Computed properties of CrTi5ZrN7 (R3m)

This crystal was modelled from CrTi5HfN7 (R3m; itself made from TiN by substitution) by replacing Hf by Zr.

The DFT code relaxed the cell in PBEsol, with the DFT code's soft PAW datasets, plane waves to 420 eV, Gaussian smearing of 0.1 eV. A copy was also relaxed with the machine-learned potential PET-OMat-S and r2SCAN.

Computing times, on virtual CPUs of a shared AMD EPYC server
Method | k-points | One run
PBEsol | 12×12×12 | 1.8 min on 4 CPUs
r2SCAN | 12×12×12 | 3.2 min on 2 CPUs
HSE06 | 7×7×7 | 64 s on 16 CPUs
PET-OMat-S | n/a | under 1 s on 1 CPU
PBEsol+DMFT (w2dynamics) | 12×12×12 | not given
One run is the wall time to compute the 14-atom cell from scratch, at fixed geometry with those k-points, plus any analysis of its bands, orbitals and charges, which differs between methods. DMFT's k-points and times are for primitive cells, which can have fewer atoms, and one run covers its bands and all the iterations of its loop.

The density of states is a broadened average over interpolated bands, and can be 20% or more from the value at the Fermi level itself. Bulk CrTi5ZrN7 was computed with parallel spins. At its relaxed geometry under PBEsol, the lower of two antiparallel starts ends within 15 meV per magnetic atom, so the true order is left open.

The crystal is trigonal (R3m). Its primitive cell in extended XYZ format, in Å:
14
Lattice="-3.0117 0 0 1.5058 -2.6082 0 1.5058 0.8694 16.954" pbc="T T T"
N 1.506 -0.869 15.776
N 0 -1.739 13.373
N 0 0 10.971
N 1.506 -0.869 8.572
N 0 -1.739 5.792
N 0 0 3.609
N -1.506 -0.869 1.233
Ti 0 0 0.018
Ti 0 0 14.576
Ti 1.506 -0.869 12.169
Ti 0 -1.739 9.763
Ti 0 -1.739 2.438
Cr -1.506 -0.869 4.728
Zr 0 0 7.183

Property | PBEsol | PET-OMat-S | r2SCAN
Formation energy (eV/atom) | −1.702 | −1.574 | −1.755
Spin moment per atom (μB) | 0.15 | n/a | 0.17
Volume per atom (Å³) | 9.51 | 9.84 | 9.76
Bulk modulus (GPa) | n/a | 258 | n/a
Density of states within 0.4 eV of E_F (states/eV per atom) | 0.40 | n/a | 0.36

It has no band gap in PBEsol, and the states at the Fermi level are mainly Ti d. Dynamical mean-field theory (PBEsol+DMFT in w2dynamics; U = 5.7 eV and J = 0.7 eV on Cr d; U = 4.6 eV and J = 0.57 eV on Ti d; a static U of 6 eV on N p) describes the paramagnet at 600 K. Such results depend on U and J, and some true Mott insulators stay metals. The paramagnet is a bad metal, in which d electrons of Cr scatter too strongly to form quasiparticles, so it has no mass enhancement. It has unscreened d moments of up to 1.9 μB.

At 0 K, PET-OMat-S finds no imaginary vibration in a supercell of 56 atoms.